Relaxed structures: Co3Pd

In Co3Pd, every Co atom was replaced by Fe or Ir. Each began in the structure of Co3Pd, and the atoms and the lattice relaxed within its symmetry.

Co3Pd (Pmmn), spin-polarized, relaxed in r2SCAN:
{"group": "Pmmn", "origin": 2, "cell": {"a": 4.112, "b": 5.146, "c": 4.496}, "sites": [["Co", "2a", 0.25, 0.25, 0.195], ["Co", "4e", 0.25, 0.5029, 0.6554], ["Pd", "2b", 0.25, 0.75, 0.1556]]}

Co3Pd (Pmmn), spin-polarized, relaxed in HSEsol:
{"group": "Pmmn", "origin": 2, "cell": {"a": 4.199, "b": 5.137, "c": 4.624}, "sites": [["Co", "2a", 0.25, 0.25, 0.1991], ["Co", "4e", 0.25, 0.0042, 0.6436], ["Pd", "2b", 0.25, 0.75, 0.1422]]}

Co3Pd (Pmmn), spin-polarized, relaxed in HSE06:
{"group": "Pmmn", "origin": 2, "cell": {"a": 4.286, "b": 5.219, "c": 4.692}, "sites": [["Co", "2a", 0.25, 0.25, 0.1982], ["Co", "4e", 0.25, 0.0046, 0.6466], ["Pd", "2b", 0.25, 0.75, 0.1459]]}

Fe3Pd (Pmmn), spin-polarized, unstable to distortion according to a learned potential, relaxed in PBEsol (doubtful: two programs disagree under PBEsol):
{"group": "Pmmn", "origin": 2, "cell": {"a": 4.267, "b": 5.153, "c": 4.498}, "sites": [["Fe", "2a", 0.25, 0.25, 0.1837], ["Fe", "4e", 0.25, 0.0056, 0.6526], ["Pd", "2b", 0.25, 0.75, 0.1521]]}

Fe3Pd (Pmmn), spin-polarized, unstable to distortion according to a learned potential, relaxed in HSEsol:
{"group": "Pmmn", "origin": 2, "cell": {"a": 4.38, "b": 5.015, "c": 4.771}, "sites": [["Fe", "2a", 0.25, 0.25, 0.1372], ["Fe", "4e", 0.25, 0.5006, 0.6306], ["Pd", "2b", 0.25, 0.75, 0.1399]]}

Fe3Pd (Pmmn), spin-polarized, unstable to distortion according to a learned potential, relaxed in HSE06:
{"group": "Pmmn", "origin": 2, "cell": {"a": 4.429, "b": 5.067, "c": 4.856}, "sites": [["Fe", "2a", 0.25, 0.25, 0.1393], ["Fe", "4e", 0.25, 0.5026, 0.6294], ["Pd", "2b", 0.25, 0.75, 0.1375]]}

Ir3Pd (Pmmn), relaxed in PBEsol:
{"group": "Pmmn", "origin": 2, "cell": {"a": 4.443, "b": 5.447, "c": 4.695}, "sites": [["Ir", "2a", 0.25, 0.25, 0.1682], ["Ir", "4e", 0.25, 0.0056, 0.663], ["Pd", "2b", 0.25, 0.75, 0.1634]]}

Ir3Pd (Pmmn), relaxed in HSEsol:
{"group": "Pmmn", "origin": 2, "cell": {"a": 4.44, "b": 5.394, "c": 4.646}, "sites": [["Ir", "2a", 0.25, 0.25, 0.168], ["Ir", "4e", 0.25, 0.0071, 0.6593], ["Pd", "2b", 0.25, 0.75, 0.1607]]}

Ir3Pd (Pmmn), relaxed in HSE06:
{"group": "Pmmn", "origin": 2, "cell": {"a": 4.473, "b": 5.43, "c": 4.676}, "sites": [["Ir", "2a", 0.25, 0.25, 0.1686], ["Ir", "4e", 0.25, 0.0074, 0.6583], ["Pd", "2b", 0.25, 0.75, 0.1595]]}

Ir3Pd (Pmmn), held on the lattice of Co3Pd, relaxed in r2SCAN:
{"group": "Pmmn", "origin": 2, "cell": {"a": 4.111, "b": 5.146, "c": 4.496}, "sites": [["Ir", "2a", 0.25, 0.25, 0.1639], ["Ir", "4e", 0.25, 0.0034, 0.6645], ["Pd", "2b", 0.25, 0.75, 0.1653]]}

Ir3Pd (Pmmn), held on the lattice of Co3Pd, relaxed in PBEsol:
{"group": "Pmmn", "origin": 2, "cell": {"a": 4.08, "b": 5.099, "c": 4.448}, "sites": [["Ir", "2a", 0.25, 0.25, 0.1639], ["Ir", "4e", 0.25, 0.003, 0.6649], ["Pd", "2b", 0.25, 0.75, 0.1655]]}

Ir3Pd (Pmmn), held on the lattice of Co3Pd, relaxed in HSEsol:
{"group": "Pmmn", "origin": 2, "cell": {"a": 4.201, "b": 5.136, "c": 4.623}, "sites": [["Ir", "2a", 0.25, 0.25, 0.1617], ["Ir", "4e", 0.25, 0.0044, 0.6614], ["Pd", "2b", 0.25, 0.75, 0.1638]]}

Ir3Pd (Pmmn), held on the lattice of Co3Pd, relaxed in HSE06:
{"group": "Pmmn", "origin": 2, "cell": {"a": 4.284, "b": 5.217, "c": 4.692}, "sites": [["Ir", "2a", 0.25, 0.25, 0.1634], ["Ir", "4e", 0.25, 0.0051, 0.6607], ["Pd", "2b", 0.25, 0.75, 0.1633]]}
